Ga6BAs3Sb4 (R3m)

Ga6BAs3Sb4 was derived from Ga6AlAs3Sb4 (R3m; itself made from GaSb by substitution) by replacing Al by B.

How was it computed?
Structure relaxed by PBE in the program VASP. Relaxed separately: the machine-learned potential PET-OMat-S.

Computing times, on virtual CPUs of a shared server
Method | k-points | One run
PBE (VASP) | 8×8×8 | 2.7 min on 16 CPUs
PET-OMat-S | n/a | under 1 s on 1 CPU
One run is the wall time to compute the 14-atom cell from scratch, at fixed geometry with those k-points, plus any analysis of its bands, orbitals and charges, which differs between methods.

Where are the atoms?
Trigonal, R3m (No. 160, hexagonal axes), with a = 4.163 Å, c = 71.787 Å
B 3a (0, 0, 0.8601)
Ga 3a (0, 0, 0.9977), 3a (0, 0, 0.2854), 3a (0, 0, 0.5673), 3a (0, 0, 0.1465), 3a (0, 0, 0.4283), 3a (0, 0, 0.7159)
As 3a (0, 0, 0.3200), 3a (0, 0, 0.8893), 3a (0, 0, 0.7505)
Sb 3a (0, 0, 0.6046), 3a (0, 0, 0.1837), 3a (0, 0, 0.4657), 3a (0, 0, 0.0351)

B has 1 As at 2.09 and 3 Sb at 2.50 Å.

What does the calculation predict?
Property | Method and value
Formation energy (eV/atom) | PBE gives −0.091, PET-OMat-S gives −0.079
Volume per atom (Å³) | PBE gives 25.66, PET-OMat-S gives 25.63
Bulk modulus (GPa) | PET-OMat-S gives 53

It has no band gap in PBE.

What is known of its stability?
At 0 K, PET-OMat-S finds no imaginary vibration in a supercell of 56 atoms.